Crystal record: Cd5HgTe6 (P-3m1)

This crystal was derived from Cd5HgS6 (P-3m1; itself made from CdS by substitution) by replacing S by Te.

How was it computed?
The geometry is from PBEsol (VASP, 450 eV cutoff) under symmetry constraints. Values from the machine-learned potential MACE-MPA-0 follow a separate relaxation.

Computing times, on virtual CPUs of a shared server
Method | k-points | One run
PBEsol (VASP) | 8×8×2 | 6.4 min on 1 CPU
MACE-MPA-0 | n/a | under 1 s on 1 CPU
One run is the wall time to compute the 12-atom cell from scratch, at fixed geometry with those k-points, plus any analysis of its bands, orbitals and charges, which differs between methods.

A machine-learned potential finds that this structure, once disturbed, distorts and gains at least 85 meV per atom. The density of states is a broadened average over interpolated bands, and can be 20% or more from the value at the Fermi level itself.

Where are the atoms?
{"space_group": "P-3m1 (No. 164)", "abc_angstrom": [4.237, 4.237, 20.907], "angles": [90, 90, 120], "sites": [["Te", "2d", 0.6667, 0.3333, 0.0849], ["Te", "2c", 0, 0, 0.2505], ["Te", "2d", 0.3333, 0.6667, 0.4168], ["Cd", "2d", 0.3333, 0.6667, 0.1671], ["Cd", "2d", 0.6667, 0.3333, 0.334], ["Cd", "1b", 0, 0, 0.5], ["Hg", "1a", 0, 0, 0]]}

What does the calculation predict?
Property | Method and value
Formation energy (eV/atom) | PBEsol gives −0.222, MACE-MPA-0 gives −0.266
Volume per atom (Å³) | PBEsol gives 27.08, MACE-MPA-0 gives 29.11
Density of states within 0.4 eV of E_F (states/eV per atom) | PBEsol gives 0.37

It has no band gap in PBEsol, and the states at the Fermi level are mainly Te p. With 11×11×3 k-points in place of 8×8×2, PBEsol gives a density of states within 0.4 eV of E_F of 0.40 states/eV per atom.

What is known of its stability?
At 0 K, MACE-MPA-0 finds it unstable, with imaginary vibration at the zone centre (down to 35i cm⁻¹).